Relaxed structures: Ni2TlSe2

Films of Ni2TlSe2 with (101) faces were cut to different thicknesses. Each has the bulk's composition, and bare surfaces. The in-plane lattice was held at the bulk's, and all atoms relaxed.

The (101) surface of Ni2TlSe2 (I4/mmm), 3.7 Å film, relaxed in PBEsol (VASP):
5
Lattice="7.1054 -0.0027 0 -1.0204 3.6714 0 0 0 15.5844" pbc="T T F"
Se 5.304 1.474 6.471
Ni 3.9 3.061 7.091
Tl 1.019 0.283 7.792
Ni 4.223 1.174 8.494
Se 2.818 2.761 9.113

The (101) surface of Ni2TlSe2 (I4/mmm), 7.3 Å film, relaxed in PBEsol (VASP):
10
Lattice="7.1054 -0.0027 0 -1.0204 3.6714 0 0 0 19.2421" pbc="T T F"
Se 5.105 1.419 6.427
Ni 4.251 3.159 7.494
Tl 0.813 0.226 7.66
Ni 4.444 1.235 8.965
Se 2.643 2.712 9.052
Se 6.498 1.806 10.19
Ni 4.698 3.283 10.278
Tl 2.243 0.623 11.582
Ni 4.89 1.359 11.748
Se 4.037 3.099 12.815

The (101) surface of Ni2TlSe2 (I4/mmm), 11.0 Å film, relaxed in PBEsol (VASP):
15
Lattice="7.1054 -0.0027 0 -1.0204 3.6714 0 0 0 22.8998" pbc="T T F"
Se 5.043 1.402 6.276
Ni 4.011 3.092 7.265
Tl 0.599 0.166 7.672
Ni 4.447 1.236 8.773
Se 2.654 2.715 9.059
Se 6.283 1.746 10.25
Ni 4.493 3.226 10.375
Tl 2.038 0.566 11.45
Ni 5.668 1.575 12.525
Se 3.877 3.055 12.65
Se 0.401 2.089 13.841
Ni 5.713 3.565 14.126
Tl 3.476 0.966 15.228
Ni 6.15 1.709 15.635
Se 5.117 3.4 16.623
